Crystal record: ZnHgBiBr (P3m1)

ZnHgBiBr was derived from MgCdAsBr (P3m1; itself made from MgTe by substitution) by replacing Cd by Hg, then replacing Mg by Zn, then replacing As by Bi.

PBE: plane-wave DFT (GPAW), gave the structure
PET-OMAD-S: machine-learned potential, relaxed for itself

Computing times, on virtual CPUs of a shared server
Method | k-points | One run
PBE (GPAW) | 10×10×5 | 3.1 min on 2 CPUs
PET-OMAD-S | n/a | under 1 s on 1 CPU
One run is the wall time to compute the 4-atom cell from scratch, at fixed geometry with those k-points, plus any analysis of its bands, orbitals and charges, which differs between methods.

The density of states is a broadened average over interpolated bands, and can be 20% or more from the value at the Fermi level itself. The formation energy's elemental references include the Br2 molecule. The Fermi velocity is from interpolated bands, which at times puts it 10 to 20% too low.

The crystal is trigonal (P3m1). Its primitive cell in extended XYZ format, in Å:
4
Lattice="4.6799 0 0 -2.34 4.0529 0 0 0 7.4463" pbc="T T T"
Zn 2.34 1.351 3.434
Bi 0 2.702 3.092
Br 2.34 1.351 6.156
Hg 0 2.702 0.274

Property | Method and value
Formation energy (eV/atom) | PBE gives −0.190, PET-OMAD-S gives −0.119
Volume per atom (Å³) | PBE gives 35.31, PET-OMAD-S gives 32.65
Density of states at E_F (states/eV per atom) | PBE gives 0.19
Mean Fermi velocity (10⁵ m/s) | PBE gives 3.7

It has no band gap in PBE.

At 0 K, PET-OMAD-S finds a vibration that is very soft or unstable.